Computed properties of RePtS2Se2 (Pm)

This crystal was built from TaPtS2Se2 (Pm; itself made from PtSe2 by substitution) by replacing Ta by Re.

How was it computed?
rev-vdW-DF2: plane-wave DFT (VASP), gave the structure

Computing times, on virtual CPUs of a shared Intel Xeon server
Method | k-points | One run
rev-vdW-DF2 (VASP) | 6×11×6 | not given
r2SCAN+D3(BJ) (GPAW) | 6×11×6 | 4.6 min on 4 CPUs
OFR2 (VASP) | 6×11×6 | not given
RPA@r2SCAN (VASP) | n/a | not given
One run is the wall time to compute the 6-atom cell from scratch, at fixed geometry with those k-points, plus any analysis of its bands, orbitals and charges, which differs between methods. The RPA's time for a cell covers about twenty starts of its program, on the primitive cell and several k-meshes, which count as one run.

The cell's proportions changed by 23% as it relaxed. A machine-learned potential finds that this structure, once disturbed, distorts and gains at least 57 meV per atom. The formation energy's elemental references include the S8 molecule. The density of states is a broadened average over interpolated bands, and can be 20% or more from the value at the Fermi level itself.

Where are the atoms?
The crystal is monoclinic (Pm). Its primitive cell in POSCAR format:
RePtS2Se2
1.0
5.311 0 -0.1198
0 3.3979 0
-0.1183 0 6.4775
S Se Re Pt
2 2 1 1
Direct
0.2468 0.5 0.8272
0.2456 0 0.329
0.733 0 0.6645
0.7418 0.5 0.1753
0.0265 0.5 0.5076
0.0063 0 0.9965

What does the calculation predict?
Formation energy (eV/atom): rev-vdW-DF2 gives −0.240
Volume per atom (Å³): rev-vdW-DF2 gives 19.47
Density of states at E_F (states/eV per atom): rev-vdW-DF2 gives 0.57

It has no band gap in rev-vdW-DF2.

What is known of its stability?
The RPA's numerical error is about 5 meV per atom in a crystal with a clear gap and 15 in one without, or at times three times that, so it doesn't resolve smaller differences. In RPA@r2SCAN (VASP), at the rev-vdW-DF2 geometry and so with some strain energy, this crystal's formation energy from the elements is −0.237 eV/atom.